Computed properties of Ca6AgAuIn4 (I4/mmm)

This crystal was derived from Ca3AgIn2 (P4/mmm) by replacing 50% of the Ag by Au in an ordered pattern.

How was it computed?
The DFT code relaxed the cell in r2SCAN, with the DFT code's soft PAW datasets, plane waves to 500 eV, Gaussian smearing of 0.1 eV. A copy was also relaxed with the hybrid HSE06, PBEsol and the machine-learned potential PET-OMat-S.

Computing times, on virtual CPUs of a shared Intel Xeon server
Method | k-points | One run
r2SCAN | 6×6×6 | 4.2 min on 1 CPU
PBEsol | 6×6×6 | 3.1 min on 1 CPU
r2SCAN+D3(BJ)-ATM | 6×6×6 | 3.4 min on 1 CPU
HSE06 | 6×6×6 | 3.8 min on 12 CPUs
HISS | 6×6×6 | 2.8 min on 16 CPUs
PET-OMat-S | n/a | under 1 s on 1 CPU
One run is the wall time to compute the 12-atom cell from scratch, at fixed geometry with those k-points, plus any analysis of its bands, orbitals and charges, which differs between methods.

HSE06 tends to make a metal's bands too wide and its moments too large, so a GGA is often nearer to measurement. The density of states is a broadened average over interpolated bands, and can be 20% or more from the value at the Fermi level itself.

Where are the atoms?
The crystal is tetragonal (I4/mmm). Its primitive cell in fractional coordinates:
a, b, c = 5.33, 5.33, 11.963 Å; α, β, γ = 102.87°, 102.87°, 90°
Ca 0 0 0
Ca 0.5 0.5 0
Ca 0.1726 0.1726 0.3453
Ca 0.6726 0.6726 0.3453
Ca 0.3274 0.3274 0.6547
Ca 0.8274 0.8274 0.6547
Au 0.25 0.75 0.5
Ag 0.75 0.25 0.5
In 0.0842 0.5842 0.1684
In 0.5852 0.0852 0.1704
In 0.4158 0.9158 0.8316
In 0.9148 0.4148 0.8296

What does the calculation predict?
Method | Formation energy (eV/atom) | Volume per atom (Å³) | Bulk modulus (GPa) | Density of states within 0.4 eV of E_F (states/eV per atom)
r2SCAN | −0.560 | 26.88 | n/a | 0.49
HSE06 | −0.486 | 27.56 | n/a | 0.44
PBEsol | −0.508 | 25.97 | 42 | 0.52
PET-OMat-S | −0.512 | 27.35 | 39 | n/a

It has no band gap in r2SCAN. It has none in HSE06 or HISS either.

What is known of its stability?
At 0 K, r2SCAN finds no imaginary vibration at the zone centre, though PET-OMat-S finds it unstable, with imaginary vibration in a supercell of 48 atoms (down to 43i cm⁻¹).